Relaxed structures: MnAgCuAl

Biaxial strain was applied to MnAgCuAl in the (001) plane. Positive strain is tensile. The atoms and the rest of the lattice relaxed, so that the only stress is the imposed one.

MnAgCuAl (F-43m), spin-polarized, relaxed in r2SCAN (GPAW):
{"group": "F-43m", "cell": {"a": 6.172}, "sites": [["Ag", "4c", 0.25, 0.25, 0.25], ["Al", "4b", 0, 0, 0.5], ["Cu", "4d", 0.25, 0.25, 0.75], ["Mn", "4a", 0, 0, 0]]}

MnAgCuAl (F-43m), -2% biaxial strain in the (001) plane, spin-polarized, relaxed in PBEsol (VASP):
{"group": "I-4m2", "cell": {"a": 4.216, "c": 6.323}, "sites": [["Ag", "2c", 0, 0.5, 0.25], ["Al", "2b", 0, 0, 0.5], ["Cu", "2d", 0, 0.5, 0.75], ["Mn", "2a", 0, 0, 0]]}

MnAgCuAl (F-43m), -2% biaxial strain in the (001) plane, spin-polarized, relaxed in r2SCAN (GPAW):
{"group": "I-4m2", "cell": {"a": 4.277, "c": 6.416}, "sites": [["Ag", "2c", 0, 0.5, 0.25], ["Al", "2b", 0, 0, 0.5], ["Cu", "2d", 0, 0.5, 0.75], ["Mn", "2a", 0, 0, 0]]}

MnAgCuAl (F-43m), -1% biaxial strain in the (001) plane, spin-polarized, relaxed in PBEsol (VASP):
{"group": "I-4m2", "cell": {"a": 4.259, "c": 6.207}, "sites": [["Ag", "2c", 0, 0.5, 0.25], ["Al", "2b", 0, 0, 0.5], ["Cu", "2d", 0, 0.5, 0.75], ["Mn", "2a", 0, 0, 0]]}

MnAgCuAl (F-43m), -1% biaxial strain in the (001) plane, spin-polarized, relaxed in r2SCAN (GPAW):
{"group": "I-4m2", "cell": {"a": 4.321, "c": 6.293}, "sites": [["Ag", "2c", 0, 0.5, 0.25], ["Al", "2b", 0, 0, 0.5], ["Cu", "2d", 0, 0.5, 0.75], ["Mn", "2a", 0, 0, 0]]}

MnAgCuAl (F-43m), +1% biaxial strain in the (001) plane, spin-polarized, relaxed in PBEsol (VASP):
{"group": "I-4m2", "cell": {"a": 4.345, "c": 5.978}, "sites": [["Ag", "2c", 0, 0.5, 0.25], ["Al", "2b", 0, 0, 0.5], ["Cu", "2d", 0, 0.5, 0.75], ["Mn", "2a", 0, 0, 0]]}

MnAgCuAl (F-43m), +1% biaxial strain in the (001) plane, spin-polarized, relaxed in r2SCAN (GPAW):
{"group": "I-4m2", "cell": {"a": 4.408, "c": 6.065}, "sites": [["Ag", "2c", 0, 0.5, 0.25], ["Al", "2b", 0, 0, 0.5], ["Cu", "2d", 0, 0.5, 0.75], ["Mn", "2a", 0, 0, 0]]}

MnAgCuAl (F-43m), +2% biaxial strain in the (001) plane, spin-polarized, relaxed in PBEsol (VASP):
{"group": "I-4m2", "cell": {"a": 4.388, "c": 5.875}, "sites": [["Ag", "2c", 0, 0.5, 0.25], ["Al", "2b", 0, 0, 0.5], ["Cu", "2d", 0, 0.5, 0.75], ["Mn", "2a", 0, 0, 0]]}

MnAgCuAl (F-43m), +2% biaxial strain in the (001) plane, spin-polarized, relaxed in r2SCAN (GPAW):
{"group": "I-4m2", "cell": {"a": 4.452, "c": 5.971}, "sites": [["Ag", "2c", 0, 0.5, 0.25], ["Al", "2b", 0, 0, 0.5], ["Cu", "2d", 0, 0.5, 0.75], ["Mn", "2a", 0, 0, 0]]}

MnAgCuAl (F-43m), +2% biaxial strain in the (001) plane, other dimensions held, spin-polarized, relaxed in PBEsol (VASP):
{"group": "I-4m2", "cell": {"a": 4.388, "c": 6.084}, "sites": [["Ag", "2c", 0, 0.5, 0.25], ["Al", "2b", 0, 0, 0.5], ["Cu", "2d", 0, 0.5, 0.75], ["Mn", "2a", 0, 0, 0]]}

MnAgCuAl (F-43m), +2% biaxial strain in the (001) plane, other dimensions held, spin-polarized, relaxed in r2SCAN (GPAW):
{"group": "I-4m2", "cell": {"a": 4.452, "c": 6.172}, "sites": [["Ag", "2c", 0, 0.5, 0.25], ["Al", "2b", 0, 0, 0.5], ["Cu", "2d", 0, 0.5, 0.75], ["Mn", "2a", 0, 0, 0]]}
